Crystal record: FePd3Ag (C2/m)

This crystal was modelled from FePd3Cu (C2/m) by replacing Cu by Ag.

How was it computed?
VASP relaxed the cell in PBEsol, with PBE PAW potentials (Fe, Pd, Ag), a 500 eV cutoff, Gaussian smearing of 0.1 eV. A copy was also relaxed with the machine-learned potential PET-OMat-S.

Computing times, on virtual CPUs of a shared Intel Xeon server
Method | k-points | One run
PBEsol (VASP) | 11×11×4 | not given
PET-OMat-S | n/a | under 1 s on 1 CPU
PBEsol+DMFT (w2dynamics) | 14×14×4 | 21 min on 16 CPUs
One run is the wall time to compute the 10-atom cell from scratch, at fixed geometry with those k-points, plus any analysis of its bands, orbitals and charges, which differs between methods. DMFT's k-points and times are for primitive cells, which can have fewer atoms, and one run covers its bands and all the iterations of its loop.

The cell's proportions changed by 27% as it relaxed. The density of states is a broadened average over interpolated bands, and can be 20% or more from the value at the Fermi level itself. The spins were started parallel, and another order may lie lower.

Where are the atoms?
The crystal is monoclinic, C2/m (No. 12), with a = 10.267 Å, b = 2.753 Å, c = 10.235 Å, β = 92.9°. Its sites are Fe 4i (0.1472, 0, 0.4814); Ag 4i (0.0654, 0, 0.1255); Pd 4i (0.2582, 0, 0.7074), 4i (0.3329, 0, 0.0859), 4i (0.4729, 0, 0.3439).

What does the calculation predict?
Formation energy (eV/atom): PBEsol gives −0.034, PET-OMat-S gives −0.059
Spin moment per atom (μB): PBEsol gives 0.73
Volume per atom (Å³): PBEsol gives 14.45, PET-OMat-S gives 15.26
Bulk modulus (GPa): PET-OMat-S gives 135
Density of states within 0.4 eV of E_F (states/eV per atom): PBEsol gives 0.77

It has no band gap in PBEsol, and the states at the Fermi level are mainly Pd d and Fe d. Dynamical mean-field theory (PBEsol+DMFT in w2dynamics; U = 6.6 eV and J = 0.82 eV on Fe d; U = 5.1 eV and J = 0.7 eV on Pd d) describes the paramagnet at 600 K. Such results depend on U and J. The paramagnet is a metal whose carriers scatter strongly off the large moments of Fe, so no mass enhancement is given. It has unscreened d moments of up to 2.8 μB.

What is known of its stability?
At 0 K, PET-OMat-S finds no imaginary vibration in a supercell of 80 atoms.